Computed properties of TaMo2SnSe3S5 (P3m1)

This crystal was modelled from TaMo2SnS8 (P-6m2; itself made from MoS2 by substitution) by replacing 37.5% of the S by Se in an ordered pattern.

How was it computed?
Structure relaxed by PBE+D3(BJ) in the program GPAW. Relaxed separately: LDA (our DFT code).

Computing times, on virtual CPUs of a shared Intel Xeon (Granite Rapids) server
Method | k-points | One run
PBE+D3(BJ) (GPAW) | 11×11×2 | 4.7 min on 4 CPUs
LDA (our DFT code) | 11×11×2 | not given
One run is the wall time to compute the 12-atom cell from scratch, at fixed geometry with those k-points, plus any analysis of its bands, orbitals and charges, which differs between methods.

The density of states is a broadened average over interpolated bands, and can be 20% or more from the value at the Fermi level itself. The formation energy's elemental references include the S8 molecule.

Where are the atoms?
The crystal is trigonal (P3m1). Its primitive cell in fractional coordinates:
a, b, c = 3.318, 3.318, 24.754 Å; α, β, γ = 90°, 90°, 120°
Se 0.3333 0.6667 0.9256
Se 0.3333 0.6667 0.566
Se 0 0 0.1895
S 0 0 0.807
S 0.3333 0.6667 0.0721
S 0 0 0.6847
S 0.3333 0.6667 0.4336
S 0 0 0.3175
Mo 0.3333 0.6667 0.746
Mo 0.3333 0.6667 0.2572
Sn 0 0 0.0053
Ta 0 0 0.4956

What is known of its stability?
Its PBE+D3(BJ) energy of mixing from TaMo2SnS8 and TaMo2SnSe8 in the P-6m2 structure is +13 meV/atom.

What does the calculation predict?
Property | PBE+D3(BJ) | LDA
Formation energy (eV/atom) | −0.676 | −0.713
Volume per atom (Å³) | 19.67 | 19.23
Density of states within 0.4 eV of E_F (states/eV per atom) | 0.33 | 0.33

It has no band gap in PBE+D3(BJ), and the states at the Fermi level are mainly Ta d and Se p.